Relaxed structures: NaLi2H3

A uniaxial stress strained NaLi2H3 along [11-20]. Positive strain is tensile. Indices refer to the conventional cell of the ordered crystal (P-3m1). The atoms and the rest of the lattice relaxed, so that the only stress is the imposed one.

NaLi2H3 (P-3m1), relaxed in PBEsol (Quantum ESPRESSO):
{"group": "P-3m1", "cell": {"a": 3.026, "c": 7.427}, "sites": [["H", "1b", 0, 0, 0.5], ["H", "2d", "1/3", "2/3", 0.803], ["Li", "2d", "1/3", "2/3", 0.3478], ["Na", "1a", 0, 0, 0]]}

NaLi2H3 (P-3m1), -2% uniaxial strain along [11-20], relaxed in PBEsol (Quantum ESPRESSO):
{"group": "C2/m", "cell": {"a": 5.261, "b": 2.966, "c": 7.438, "beta": 90.15}, "sites": [["H", "2c", 0, 0, 0.5], ["H", "4i", 0.1694, 0.5, 0.1971], ["Li", "4i", 0.1656, 0.5, 0.6522], ["Na", "2a", 0, 0, 0]]}

NaLi2H3 (P-3m1), -1% uniaxial strain along [11-20], relaxed in PBEsol (Quantum ESPRESSO):
{"group": "C2/m", "cell": {"a": 5.251, "b": 2.996, "c": 7.433, "beta": 90.09}, "sites": [["H", "2c", 0, 0, 0.5], ["H", "4i", 0.168, 0.5, 0.1971], ["Li", "4i", 0.1661, 0.5, 0.6522], ["Na", "2a", 0, 0, 0]]}

NaLi2H3 (P-3m1), +1% uniaxial strain along [11-20], relaxed in PBEsol (Quantum ESPRESSO):
{"group": "C2/m", "cell": {"a": 5.232, "b": 3.057, "c": 7.422, "beta": 90.1}, "sites": [["H", "2c", 0, 0, 0.5], ["H", "4i", 0.1653, 0.5, 0.8031], ["Li", "4i", 0.1672, 0.5, 0.3478], ["Na", "2a", 0, 0, 0]]}

NaLi2H3 (P-3m1), +2% uniaxial strain along [11-20], relaxed in PBEsol (Quantum ESPRESSO):
{"group": "C2/m", "cell": {"a": 5.222, "b": 3.087, "c": 7.417, "beta": 90.19}, "sites": [["H", "2c", 0, 0, 0.5], ["H", "4i", 0.1639, 0.5, 0.8033], ["Li", "4i", 0.1678, 0.5, 0.3478], ["Na", "2a", 0, 0, 0]]}

NaLi2H3 (P-3m1), +2% uniaxial strain along [11-20], other dimensions held, relaxed in PBEsol (Quantum ESPRESSO):
{"group": "C2/m", "cell": {"a": 5.242, "b": 3.087, "c": 7.427, "beta": 90.0}, "sites": [["H", "2c", 0, 0, 0.5], ["H", "4i", 0.1643, 0.5, 0.1966], ["Li", "4i", 0.1676, 0.5, 0.6523], ["Na", "2a", 0, 0, 0]]}
